Relaxed structures: VSn3S8

One point defect at a time was put into VSn3S8: Sn-on-S antisite (next to 2 Sn and 1 V); S-on-Sn antisite; Cu interstitial. The perfect cell has 24 atoms. Its lattice was held, and the atoms relaxed.

VSn3S8 (R-3m), spin-polarized, relaxed in r2SCAN:
{"group": "R-3m", "cell": {"a": 7.374, "c": 17.354}, "sites": [["S", "6c", 0, 0, 0.2504], ["S", "18h", 0.0212, 0.5106, 0.7454], ["Sn", "9d", 0, 0.5, 0.5], ["V", "3a", 0, 0, 0]]}

A neutral Sn-on-S antisite (next to 2 Sn and 1 V) in VSn3S8 (R-3m), 24-atom cell, spin-polarized, relaxed in r2SCAN:
24
Lattice="-7.3736 0 0 3.6868 -6.3858 0 0 4.2572 11.5693" pbc="T T T"
V -7.072 -0.207 0.203
S -1.642 -0.986 1.318
S -3.543 -4.511 1.371
S 0.134 -4.253 1.384
S -5.409 -1.083 1.457
Sn 0.033 -2.15 2.926
Sn -1.72 1.054 2.919
Sn -5.484 0.948 3.009
S -1.723 -3.305 4.313
S 1.802 -3.233 4.348
S 0.052 -0.08 4.411
S -3.557 0.113 4.381
V 0.053 -4.22 5.757
S -0.255 -2.257 7.054
S -5.415 0.974 7.102
S -1.804 1.321 7.135
S -3.759 -2.095 7.174
Sn -3.425 0.057 8.391
Sn -5.647 3.018 8.555
Sn 1.64 -2.963 8.653
S -2.038 -1.301 10.096
S -4.027 1.683 10.209
S -0.059 2.154 10.196
Sn 1.183 -0.001 10.606

A neutral Sn-on-S antisite (next to 2 Sn and 1 V) in VSn3S8 (R-3m), 24-atom cell, spin-polarized, relaxed in PBEsol:
24
Lattice="-7.3326 0 0 3.6663 -6.3503 0 0 4.2335 11.396" pbc="T T T"
V -7.123 -0.265 0.137
S -3.665 -4.539 1.234
S -1.711 -1.038 1.211
S 0.011 -4.284 1.306
S -5.478 -1.075 1.361
Sn -0.035 -2.16 2.854
Sn -1.819 0.989 2.852
Sn -5.525 0.952 3.009
S 1.747 -3.239 4.305
S -1.744 -3.27 4.358
S -0.035 -0.095 4.383
S -3.598 0.111 4.412
V 0.06 -4.164 5.663
S -0.168 -2.223 6.945
S -3.685 -2.079 6.996
S -5.311 0.981 6.957
S -1.744 1.38 6.986
Sn -3.33 0.071 8.262
Sn -5.578 3.018 8.436
Sn 1.728 -2.903 8.567
S -2.055 -1.292 10.011
S -3.849 1.819 10.069
S -0.015 2.083 10.057
Sn 1.527 0.017 10.609

A neutral S-on-Sn antisite in VSn3S8 (R-3m), 24-atom cell, spin-polarized, relaxed in r2SCAN:
24
Lattice="-7.3736 0 0 3.6868 -6.3858 0 0 4.2572 11.5693" pbc="T T T"
V -0.035 0.017 0.072
S -5.585 -1.036 1.338
S -3.666 -4.401 1.44
S -1.712 -1.016 1.44
S -0.005 -4.258 1.459
Sn 0.109 -2.122 2.868
Sn -5.484 0.962 2.868
Sn -1.818 1.046 2.969
S -1.776 -3.235 4.415
S 0.062 -0.039 4.388
S 1.698 -3.291 4.467
S -3.678 0.17 4.467
V -0.309 -4.082 5.832
S -0.002 -2.27 7.067
S -5.412 1.132 7.067
S -2.014 1.159 7.146
S -3.562 -2.204 7.328
Sn -3.733 0.157 8.704
Sn -2.005 3.15 8.704
S -2.264 -2.953 8.806
S -1.96 -1.271 10.079
S 1.98 -1.146 10.132
S 0.118 2.327 10.079
S -3.534 2.037 10.275

A neutral S-on-Sn antisite in VSn3S8 (R-3m), 24-atom cell, spin-polarized, relaxed in PBEsol:
24
Lattice="-7.3326 0 0 3.6663 -6.3503 0 0 4.2335 11.396" pbc="T T T"
V -0.021 0.009 0.06
S -3.639 -4.39 1.349
S -5.555 -1.03 1.289
S -1.687 -1.009 1.349
S 0.025 -4.251 1.39
Sn 0.1 -2.125 2.834
Sn -5.445 0.971 2.834
Sn -1.815 1.044 2.933
S -1.783 -3.208 4.327
S 0.049 -0.032 4.356
S 1.689 -3.257 4.452
S -3.671 0.161 4.452
V -0.297 -4.066 5.746
S -0.106 -2.255 7.015
S -5.435 1.215 7.015
S -2.028 1.167 6.979
S -3.523 -2.203 7.168
S -2.14 -3.001 8.605
Sn -3.686 0.121 8.578
Sn -1.951 3.127 8.578
S -1.947 -1.292 9.972
S 1.981 -1.147 10.041
S 0.142 2.327 9.972
S -3.596 2.073 10.116

A neutral Cu interstitial in VSn3S8 (R-3m), 24-atom cell, spin-polarized, relaxed in r2SCAN:
{"group": "R3m", "cell": {"a": 7.374, "c": 34.708}, "sites": [["Cu", "3a", 0, 0, 0.2866], ["S", "3a", 0, 0, 0.1041], ["S", "3a", 0, 0, 0.3524], ["S", "3a", 0, 0, 0.6027], ["S", "3a", 0, 0, 0.8527], ["S", "9b", 0.0189, 0.5094, 0.1043], ["S", "9b", 0.0198, 0.5099, 0.6041], ["S", "9b", 0.1754, 0.3508, 0.1835], ["S", "9b", 0.1763, 0.3525, 0.6843], ["Sn", "9b", 0.0032, 0.5016, 0.7288], ["Sn", "9b", 0.0053, 0.5026, 0.2261], ["V", "3a", 0, 0, 0.4768], ["V", "3a", 0, 0, 0.9815]]}

A neutral Cu interstitial in VSn3S8 (R-3m), 24-atom cell, spin-polarized, relaxed in PBEsol:
{"group": "R3m", "cell": {"a": 7.333, "c": 34.188}, "sites": [["Cu", "3a", 0, 0, 0.3263], ["S", "3a", 0, 0, 0.1458], ["S", "3a", 0, 0, 0.3921], ["S", "3a", 0, 0, 0.6438], ["S", "3a", 0, 0, 0.8912], ["S", "9b", 0.0177, 0.5089, 0.146], ["S", "9b", 0.0202, 0.5101, 0.6449], ["S", "9b", 0.1759, 0.3518, 0.2224], ["S", "9b", 0.1759, 0.3519, 0.723], ["Sn", "9b", 0.0044, 0.5022, 0.7689], ["Sn", "9b", 0.0049, 0.5024, 0.266], ["V", "3a", 0, 0, 0.0218], ["V", "3a", 0, 0, 0.5154]]}
